Relaxed structures: F

Hydrostatic pressure was applied to F. The atoms and the lattice relaxed at each pressure.

F (R-3m), relaxed in HSE06+D3 (VASP) (doubtful: two programs disagree under rVV10):
{"group": "R-3m", "cell": {"a": 3.163, "c": 10.944}, "sites": [["F", "6c", 0, 0, 0.0635]]}

F (R-3m), relaxed in LDA (GPAW) (doubtful: the pseudopotential, basis or grid may have caused an error):
{"group": "R-3m", "cell": {"a": 2.815, "c": 9.72}, "sites": [["F", "6c", 0, 0, 0.072]]}

F (R-3m), relaxed in vdW-DF-cx (SIESTA):
{"group": "R-3m", "cell": {"a": 3.246, "c": 10.775}, "sites": [["F", "6c", 0, 0, 0.0664]]}

F (R-3m), at 1 GPa, relaxed in HSE06+D3 (VASP) (doubtful: two programs disagree under rVV10):
{"group": "R-3m", "cell": {"a": 3.042, "c": 10.647}, "sites": [["F", "6c", 0, 0, 0.0652]]}

F (R-3m), at 1 GPa, relaxed in rVV10 (VASP) (doubtful: two programs disagree under rVV10):
{"group": "R-3m", "cell": {"a": 2.925, "c": 10.115}, "sites": [["F", "6c", 0, 0, 0.0718]]}

F (R-3m), at 1 GPa, relaxed in r2SCAN+D3(BJ) (our DFT code) (doubtful: two programs disagree under rVV10):
{"group": "R-3m", "cell": {"a": 2.956, "c": 10.317}, "sites": [["F", "6c", 0, 0, 0.0678]]}

F (R-3m), at 1 GPa, relaxed in LDA (GPAW) (doubtful: the pseudopotential, basis or grid may have caused an error):
{"group": "R-3m", "cell": {"a": 2.772, "c": 9.671}, "sites": [["F", "6c", 0, 0, 0.0724]]}

F (R-3m), at 1 GPa, relaxed in vdW-DF-cx (SIESTA):
{"group": "R-3m", "cell": {"a": 3.097, "c": 10.606}, "sites": [["F", "6c", 0, 0, 0.0674]]}

F (R-3m), at 2 GPa, relaxed in rVV10 (VASP) (doubtful: two programs disagree under rVV10):
{"group": "R-3m", "cell": {"a": 2.871, "c": 10.036}, "sites": [["F", "6c", 0, 0, 0.0724]]}

F (R-3m), at 2 GPa, relaxed in vdW-DF-cx (SIESTA):
{"group": "R-3m", "cell": {"a": 2.977, "c": 10.367}, "sites": [["F", "6c", 0, 0, 0.069]]}

F (R-3m), at 4 GPa, relaxed in HSE06+D3 (VASP) (doubtful: two programs disagree under rVV10):
{"group": "R-3m", "cell": {"a": 2.849, "c": 10.235}, "sites": [["F", "6c", 0, 0, 0.0677]]}

F (R-3m), at 4 GPa, relaxed in rVV10 (VASP) (doubtful: two programs disagree under rVV10):
{"group": "R-3m", "cell": {"a": 2.795, "c": 9.932}, "sites": [["F", "6c", 0, 0, 0.0731]]}

F (R-3m), at 4 GPa, relaxed in vdW-DF-cx (SIESTA):
{"group": "R-3m", "cell": {"a": 2.85, "c": 10.172}, "sites": [["F", "6c", 0, 0, 0.0703]]}
